Relaxed structures: CaC2N2Se2

A uniaxial stress strained CaC2N2Se2 along [010]. Positive strain is tensile. The atoms and the rest of the lattice relaxed, so that the only stress is the imposed one.

CaC2N2Se2 (C2/c), relaxed in optPBE-vdW (VASP):
{"group": "C2/c", "cell": {"a": 10.286, "b": 6.611, "c": 7.947, "beta": 90.19}, "sites": [["C", "8f", 0.1114, 0.3504, 0.9008], ["Ca", "4e", 0, 0.0875, 0.25], ["N", "8f", 0.0532, 0.2064, 0.9489], ["Se", "8f", 0.2024, 0.4351, 0.3273]]}

CaC2N2Se2 (C2/c), relaxed in r2SCAN+D3(BJ) (our DFT code):
{"group": "C2/c", "cell": {"a": 10.013, "b": 6.569, "c": 7.845, "beta": 90.67}, "sites": [["C", "8f", 0.1115, 0.3508, 0.9005], ["Ca", "4e", 0, 0.0876, 0.25], ["N", "8f", 0.0528, 0.2074, 0.9493], ["Se", "8f", 0.2027, 0.4372, 0.3252]]}

CaC2N2Se2 (C2/c), +1.2% uniaxial strain along [010], relaxed in HSE06 (our DFT code):
{"group": "C2/c", "cell": {"a": 10.299, "b": 6.624, "c": 7.953, "beta": 90.56}, "sites": [["C", "8f", 0.1111, 0.346, 0.6005], ["Ca", "4e", 0, 0.0899, 0.25], ["N", "8f", 0.0546, 0.2036, 0.5524], ["Se", "8f", 0.2, 0.4416, 0.1752]]}

CaC2N2Se2 (C2/c), +1.2% uniaxial strain along [010], relaxed in PBEsol (our DFT code):
{"group": "C2/c", "cell": {"a": 10.021, "b": 6.564, "c": 7.756, "beta": 90.26}, "sites": [["C", "8f", 0.1129, 0.3517, 0.9006], ["Ca", "4e", 0, 0.0849, 0.25], ["N", "8f", 0.0539, 0.2068, 0.9503], ["Se", "8f", 0.204, 0.4347, 0.325]]}

CaC2N2Se2 (C2/c), +1.2% uniaxial strain along [010], relaxed in r2SCAN (our DFT code):
{"group": "C2/c", "cell": {"a": 10.11, "b": 6.662, "c": 7.88, "beta": 90.13}, "sites": [["C", "8f", 0.111, 0.3468, 0.6006], ["Ca", "4e", 0, 0.0878, 0.25], ["N", "8f", 0.0536, 0.2043, 0.5518], ["Se", "8f", 0.2008, 0.4427, 0.1761]]}

CaC2N2Se2 (C2/c), +1.2% uniaxial strain along [010], relaxed in optPBE-vdW (VASP):
{"group": "C2/c", "cell": {"a": 10.205, "b": 6.689, "c": 7.93, "beta": 90.02}, "sites": [["C", "8f", 0.1113, 0.3489, 0.9005], ["Ca", "4e", 0, 0.0876, 0.25], ["N", "8f", 0.0535, 0.2055, 0.9484], ["Se", "8f", 0.2022, 0.438, 0.3271]]}

CaC2N2Se2 (C2/c), +1.2% uniaxial strain along [010], relaxed in r2SCAN+D3(BJ) (our DFT code):
{"group": "C2/c", "cell": {"a": 9.945, "b": 6.647, "c": 7.825, "beta": 90.51}, "sites": [["C", "8f", 0.1113, 0.3492, 0.9002], ["Ca", "4e", 0, 0.0879, 0.25], ["N", "8f", 0.0532, 0.2063, 0.9486], ["Se", "8f", 0.2023, 0.44, 0.325]]}

CaC2N2Se2 (C2/c), +2.4% uniaxial strain along [010], relaxed in HSE06 (our DFT code):
{"group": "C2/c", "cell": {"a": 10.205, "b": 6.703, "c": 7.942, "beta": 90.8}, "sites": [["C", "8f", 0.111, 0.3443, 0.6008], ["Ca", "4e", 0, 0.0898, 0.25], ["N", "8f", 0.0546, 0.2029, 0.5526], ["Se", "8f", 0.2, 0.4451, 0.1762]]}

CaC2N2Se2 (C2/c), +2.4% uniaxial strain along [010], relaxed in PBEsol (our DFT code):
{"group": "C2/c", "cell": {"a": 9.948, "b": 6.642, "c": 7.738, "beta": 90.1}, "sites": [["C", "8f", 0.1128, 0.35, 0.9002], ["Ca", "4e", 0, 0.085, 0.25], ["N", "8f", 0.0544, 0.2055, 0.9496], ["Se", "8f", 0.2036, 0.4376, 0.3246]]}

CaC2N2Se2 (C2/c), +2.4% uniaxial strain along [010], relaxed in r2SCAN (our DFT code):
{"group": "C2/c", "cell": {"a": 10.042, "b": 6.741, "c": 7.865, "beta": 90.38}, "sites": [["C", "8f", 0.1109, 0.3449, 0.601], ["Ca", "4e", 0, 0.0879, 0.25], ["N", "8f", 0.0538, 0.2031, 0.5522], ["Se", "8f", 0.2003, 0.4461, 0.1771]]}

CaC2N2Se2 (C2/c), +2.4% uniaxial strain along [010], relaxed in optPBE-vdW (VASP):
{"group": "C2/c", "cell": {"a": 10.13, "b": 6.768, "c": 7.912, "beta": 90.2}, "sites": [["C", "8f", 0.1111, 0.3473, 0.5997], ["Ca", "4e", 0, 0.0875, 0.25], ["N", "8f", 0.0537, 0.2045, 0.5521], ["Se", "8f", 0.2019, 0.441, 0.1734]]}

CaC2N2Se2 (C2/c), +2.4% uniaxial strain along [010], relaxed in r2SCAN+D3(BJ) (our DFT code):
{"group": "C2/c", "cell": {"a": 9.88, "b": 6.725, "c": 7.806, "beta": 90.31}, "sites": [["C", "8f", 0.1112, 0.3475, 0.8998], ["Ca", "4e", 0, 0.088, 0.25], ["N", "8f", 0.0536, 0.2052, 0.9481], ["Se", "8f", 0.2018, 0.4429, 0.3244]]}

CaC2N2Se2 (C2/c), +3.6% uniaxial strain along [010], relaxed in HSE06 (our DFT code):
{"group": "C2/c", "cell": {"a": 10.13, "b": 6.781, "c": 7.929, "beta": 91.12}, "sites": [["C", "8f", 0.1108, 0.3423, 0.6013], ["Ca", "4e", 0, 0.0897, 0.25], ["N", "8f", 0.0546, 0.2019, 0.5527], ["Se", "8f", 0.1998, 0.449, 0.1776]]}

CaC2N2Se2 (C2/c), +3.6% uniaxial strain along [010], relaxed in PBEsol (our DFT code):
{"group": "C2/c", "cell": {"a": 9.883, "b": 6.72, "c": 7.72, "beta": 90.1}, "sites": [["C", "8f", 0.1127, 0.3482, 0.6002], ["Ca", "4e", 0, 0.0852, 0.25], ["N", "8f", 0.0548, 0.2042, 0.551], ["Se", "8f", 0.203, 0.441, 0.1764]]}

CaC2N2Se2 (C2/c), +3.6% uniaxial strain along [010], relaxed in r2SCAN (our DFT code):
{"group": "C2/c", "cell": {"a": 9.981, "b": 6.82, "c": 7.849, "beta": 90.7}, "sites": [["C", "8f", 0.1107, 0.3429, 0.6015], ["Ca", "4e", 0, 0.0878, 0.25], ["N", "8f", 0.0539, 0.2019, 0.5526], ["Se", "8f", 0.1998, 0.4497, 0.1784]]}

CaC2N2Se2 (C2/c), +3.6% uniaxial strain along [010], relaxed in optPBE-vdW (VASP):
{"group": "C2/c", "cell": {"a": 10.065, "b": 6.847, "c": 7.896, "beta": 90.48}, "sites": [["C", "8f", 0.111, 0.3454, 0.6001], ["Ca", "4e", 0, 0.0874, 0.25], ["N", "8f", 0.0539, 0.2034, 0.5525], ["Se", "8f", 0.2015, 0.4444, 0.1742]]}

CaC2N2Se2 (C2/c), +3.6% uniaxial strain along [010], relaxed in r2SCAN+D3(BJ) (our DFT code):
{"group": "C2/c", "cell": {"a": 9.824, "b": 6.804, "c": 7.787, "beta": 90.03}, "sites": [["C", "8f", 0.111, 0.3457, 0.8994], ["Ca", "4e", 0, 0.0881, 0.25], ["N", "8f", 0.054, 0.204, 0.9475], ["Se", "8f", 0.2012, 0.4461, 0.3237]]}

CaC2N2Se2 (C2/c), +3.6% uniaxial strain along [010], other dimensions held, relaxed in HSE06 (our DFT code):
{"group": "C2/c", "cell": {"a": 10.411, "b": 6.781, "c": 7.962, "beta": 90.4}, "sites": [["C", "8f", 0.1106, 0.3399, 0.6018], ["Ca", "4e", 0, 0.0915, 0.25], ["N", "8f", 0.0559, 0.1995, 0.5539], ["Se", "8f", 0.1972, 0.4512, 0.1765]]}

CaC2N2Se2 (C2/c), +3.6% uniaxial strain along [010], other dimensions held, relaxed in PBEsol (our DFT code):
{"group": "C2/c", "cell": {"a": 10.103, "b": 6.72, "c": 7.774, "beta": 90.34}, "sites": [["C", "8f", 0.1127, 0.3458, 0.8993], ["Ca", "4e", 0, 0.0863, 0.25], ["N", "8f", 0.0556, 0.2026, 0.9486], ["Se", "8f", 0.2012, 0.4437, 0.3235]]}

CaC2N2Se2 (C2/c), +3.6% uniaxial strain along [010], other dimensions held, relaxed in r2SCAN (our DFT code):
{"group": "C2/c", "cell": {"a": 10.19, "b": 6.82, "c": 7.897, "beta": 90.08}, "sites": [["C", "8f", 0.1108, 0.3409, 0.8982], ["Ca", "4e", 0, 0.089, 0.25], ["N", "8f", 0.0549, 0.2006, 0.947], ["Se", "8f", 0.1982, 0.452, 0.3222]]}

CaC2N2Se2 (C2/c), +3.6% uniaxial strain along [010], other dimensions held, relaxed in optPBE-vdW (VASP):
{"group": "C2/c", "cell": {"a": 10.289, "b": 6.847, "c": 7.947, "beta": 90.2}, "sites": [["C", "8f", 0.111, 0.3434, 0.8996], ["Ca", "4e", 0, 0.0887, 0.25], ["N", "8f", 0.0549, 0.2019, 0.9469], ["Se", "8f", 0.1997, 0.4466, 0.3265]]}

CaC2N2Se2 (C2/c), +3.6% uniaxial strain along [010], other dimensions held, relaxed in r2SCAN+D3(BJ) (our DFT code):
{"group": "C2/c", "cell": {"a": 10.014, "b": 6.804, "c": 7.845, "beta": 90.67}, "sites": [["C", "8f", 0.1112, 0.3438, 0.8991], ["Ca", "4e", 0, 0.0891, 0.25], ["N", "8f", 0.0547, 0.203, 0.9473], ["Se", "8f", 0.1999, 0.4485, 0.3238]]}
